Crystal record: Pb3Te4 (R-3m)

This crystal was derived from Sn3Te4 (R-3m) by replacing Sn by Pb.

How was it computed?
rev-vdW-DF2: plane-wave DFT (VASP), gave the structure

Computing times, on virtual CPUs of a shared Intel Xeon server
Method | k-points | One run
rev-vdW-DF2 (VASP) | 11×11×11 | 2.5 min on 12 CPUs
r2SCAN+rVV10 (VASP) | 11×11×11 | 3.5 min on 16 CPUs
TM (VASP) | 11×11×11 | 2.4 min on 16 CPUs
HSE06 (VASP) | 6×6×6 | 74 min on 16 CPUs
One run is the wall time to compute the 7-atom cell from scratch, at fixed geometry with those k-points, plus any analysis of its bands, orbitals and charges, which differs between methods.

A machine-learned potential finds that this structure, once disturbed, distorts and gains at least 62 meV per atom. The density of states is a broadened average over interpolated bands, and can be 20% or more from the value at the Fermi level itself.

Where are the atoms?
The crystal is trigonal (R-3m). Its primitive cell in POSCAR format:
Pb3Te4
1.0
2.2369 3.8745 0
-2.2369 3.8745 0
0 -2.583 13.861
Pb Te
3 4
Direct
0 0 0
0.2378 0.2378 0.7135
0.7622 0.7622 0.2865
0.1374 0.1374 0.4123
0.8626 0.8626 0.5877
0.3793 0.3793 0.138
0.6207 0.6207 0.862

What does the calculation predict?
Method | Formation energy (eV/atom) | Volume per atom (Å³) | Density of states at E_F (states/eV per atom)
rev-vdW-DF2 | −0.217 | 34.32 | 0.70

It has no band gap in rev-vdW-DF2, and the states at the Fermi level are mainly Te p.